Relaxed structures: Li2PdIn

In Li2PdIn, one In atom in 8 was replaced by Ga or Pb. All runs used one cell of 32 atoms, in which the atoms and the lattice relaxed.

Ga substituting for In in Li2PdIn (F-43m), 1 in 8, relaxed in PBEsol (Quantum ESPRESSO):
{"group": "F-43m", "cell": {"a": 12.538}, "sites": [["Ga", "4d", 0.25, 0.25, 0.75], ["In", "4c", 0.25, 0.25, 0.25], ["In", "24f", 0, 0, 0.2509], ["Li", "4a", 0, 0, 0], ["Li", "4b", 0, 0, 0.5], ["Li", "16e", 0.1255, 0.1255, 0.3745], ["Li", "16e", 0.1295, 0.1295, 0.8705], ["Li", "24g", 0.0012, 0.25, 0.25], ["Pd", "16e", 0.1249, 0.1249, 0.1249], ["Pd", "16e", 0.1307, 0.1307, 0.6307]]}

Pb substituting for In in Li2PdIn (F-43m), 1 in 8, relaxed in PBEsol (Quantum ESPRESSO):
{"group": "F-43m", "cell": {"a": 12.644}, "sites": [["In", "4c", 0.25, 0.25, 0.25], ["In", "24f", 0, 0, 0.2501], ["Li", "4a", 0, 0, 0], ["Li", "4b", 0, 0, 0.5], ["Li", "16e", 0.1242, 0.1242, 0.8758], ["Li", "16e", 0.1244, 0.1244, 0.3756], ["Li", "24g", 0.0004, 0.25, 0.75], ["Pb", "4d", 0.25, 0.25, 0.75], ["Pd", "16e", 0.1233, 0.1233, 0.6233], ["Pd", "16e", 0.1249, 0.1249, 0.1249]]}
